Cr4GaTlC2 (P-6m2)

This crystal was derived from Cr4GaAlC2 (P-6m2; itself made from Cr2AlC by substitution) by replacing Al by Tl.

How was it computed?
The geometry is from PBEsol (VASP, 520 eV cutoff) under symmetry constraints. Single-point runs followed with r2SCAN (VASP). Values from the machine-learned potential PET-OMat-S follow a separate relaxation.

Computing times, on virtual CPUs of a shared server
Method | k-points | One run
PBEsol (VASP) | 16×16×3 | 91 s on 2 CPUs
r2SCAN (VASP) | 16×16×3 | 5.4 min on 2 CPUs
PET-OMat-S | n/a | under 1 s on 1 CPU
One run is the wall time to compute the 8-atom cell from scratch, at fixed geometry with those k-points, plus any analysis of its bands, orbitals and charges, which differs between methods.

The density of states is a broadened average over interpolated bands, and can be 20% or more from the value at the Fermi level itself. The properties listed below are for a state with no moment on Cr. The formation energy's elemental references include diamond-cubic C.

Where are the atoms?
The crystal is hexagonal (P-6m2). Its primitive cell in POSCAR format:
Cr4GaTlC2
1.0
2.9278 0 0
-1.4639 2.5356 0
0 0 12.634
C Tl Cr Ga
2 1 4 1
Direct
0 0 0.2386
0 0 0.7614
0.3333 0.6667 0.5
0.3333 0.6667 0.1584
0.6667 0.3333 0.6843
0.6667 0.3333 0.3157
0.3333 0.6667 0.8416
0.6667 0.3333 0

What is known of its stability?
At 0 K, PET-OMat-S finds no imaginary vibration in a supercell of 32 atoms.

What does the calculation predict?
Property | PBEsol | PET-OMat-S | r2SCAN
Formation energy (eV/atom) | −0.014 | 0.015 | n/a
Volume per atom (Å³) | 11.72 | 12.30 | n/a
Bulk modulus (GPa) | n/a | 130 | n/a
Density of states at E_F (states/eV per atom) | 1.01 | n/a | 0.89

It has no band gap in PBEsol, and the states at the Fermi level are mainly Cr d.